Relaxed structures: TaMoN2

In TaMoN2, every Mo atom was replaced by V or W. Each began in the structure of TaMoN2, and the atoms and the lattice relaxed within its symmetry.

TaVN2 (P3m1), relaxed in PBE (GPAW):
{"group": "P3m1", "cell": {"a": 3.317, "c": 10.005}, "sites": [["N", "1b", "1/3", "2/3", 0.171], ["N", "1b", "1/3", "2/3", 0.7136], ["N", "1c", "2/3", "1/3", 0.4924], ["N", "1c", "2/3", "1/3", 0.9142], ["Ta", "1b", "1/3", "2/3", 0.9775], ["Ta", "1c", "2/3", "1/3", 0.2885], ["V", "1b", "1/3", "2/3", 0.5138], ["V", "1c", "2/3", "1/3", 0.699]]}
